Tetragonal Ba2MgCd from first principles

Ba2MgCd was derived from BaMg (Pmma) by replacing 50% of the Mg by Cd in an ordered pattern.

PBEsol: plane-wave DFT (our DFT code), gave the structure
HSE06: hybrid DFT (our DFT code), relaxed for itself
PET-OMat-S: machine-learned potential, relaxed for itself

Computing times, on virtual CPUs of a shared Intel Xeon server
Method | k-points | One run
PBEsol (our DFT code) | 6×6×6 | 63 s on 1 CPU
r2SCAN (our DFT code) | 6×6×6 | 74 s on 1 CPU
HSE06 (our DFT code) | 5×5×5 | 78 s on 6 CPUs
PET-OMat-S | n/a | under 1 s on 1 CPU
One run is the wall time to compute the 8-atom cell from scratch, at fixed geometry with those k-points, plus any analysis of its bands, orbitals and charges, which differs between methods.

HSE06 tends to make a metal's bands too wide and its moments too large, so a GGA is often nearer to measurement. The density of states is a broadened average over interpolated bands, and can be 20% or more from the value at the Fermi level itself.

Formation energy (eV/atom): PBEsol gives −0.180, HSE06 gives −0.187, PET-OMat-S gives −0.182
Volume per atom (Å³): PBEsol gives 37.23, HSE06 gives 40.69, PET-OMat-S gives 40.38
Bulk modulus (GPa): PBEsol gives 20, HSE06 gives 17, PET-OMat-S gives 16
Density of states within 0.4 eV of E_F (states/eV per atom): PBEsol gives 0.88, HSE06 gives 0.81
Shear modulus (GPa): PBEsol gives 12, HSE06 gives 13, PET-OMat-S gives 11

It has no band gap in PBEsol. It has none in HSE06 either. MN12-L in the program VASP has no result, as it failed a test of convergence.

At 0 K, PBEsol finds no imaginary vibration at the zone centre. Its PBEsol energy of mixing from BaMg and BaCd in the Pmma structure is +6 meV/atom.

The crystal is tetragonal (P4/mmm). Its 8-atom cell in JSON:
{"lattice_angstrom": [[-5.9504, 4.2057, 0.0026], [5.9504, 4.2057, -0.0026], [0.0026, -4.2057, -5.9504]], "species": ["Cd", "Cd", "Mg", "Mg", "Ba", "Ba", "Ba", "Ba"], "fractional": [[0.5, 0.25, 0.25], [0.5, 0.75, 0.75], [0.0, 0.75, 0.25], [0.0, 0.25, 0.75], [0.5, 0.25, 0.75], [0.0, 0.75, 0.75], [0.5, 0.75, 0.25], [0.0, 0.25, 0.25]]}